VBC (P-6m2)

This crystal was derived from MoBC (P-6m2; itself made from MoB2 by substitution) by replacing Mo by V.

The geometry is from LDA (GPAW, 550 eV cutoff) under symmetry constraints. Values from the machine-learned potential PET-OMat-S, r2SCAN (VASP) and PBEsol (VASP) follow a separate relaxation.

Computing times, on virtual CPUs of a shared server
Method | k-points | One run
LDA (GPAW) | 17×17×11 | 45 s on 2 CPUs
PBEsol (VASP) | 17×17×11 | not given
r2SCAN (VASP) | 17×17×11 | not given
PET-OMat-S | n/a | under 1 s on 1 CPU
One run is the wall time to compute the 3-atom cell from scratch, at fixed geometry with those k-points, plus any analysis of its bands, orbitals and charges, which differs between methods.

The density of states is a broadened average over interpolated bands, and can be 20% or more from the value at the Fermi level itself. The formation energy's elemental references include diamond-cubic C. The Fermi velocity is from interpolated bands, which at times puts it 10 to 20% too low.

Formation energy (eV/atom): LDA gives −0.211, PET-OMat-S gives −0.170, PBEsol gives −0.199
Volume per atom (Å³): LDA gives 7.31, PET-OMat-S gives 7.73, r2SCAN gives 7.75, PBEsol gives 7.51
Bulk modulus (GPa): PET-OMat-S gives 274
Density of states at E_F (states/eV per atom): LDA gives 0.64, r2SCAN gives 0.53, PBEsol gives 0.66
Mean Fermi velocity (10⁵ m/s): LDA gives 4.4, r2SCAN gives 4.1, PBEsol gives 4.3

It has no band gap in LDA, and the states at the Fermi level are mainly V d.

At 0 K, PET-OMat-S finds it unstable, with imaginary vibration in a supercell of 24 atoms (down to 53i cm⁻¹).

The crystal is hexagonal (P-6m2). Its primitive cell in POSCAR format:
VBC
1.0
2.751 0 0
-1.3755 2.3825 0
0 0 3.3448
B C V
1 1 1
Direct
0.6667 0.3333 0.5
0.3333 0.6667 0.5
0 0 0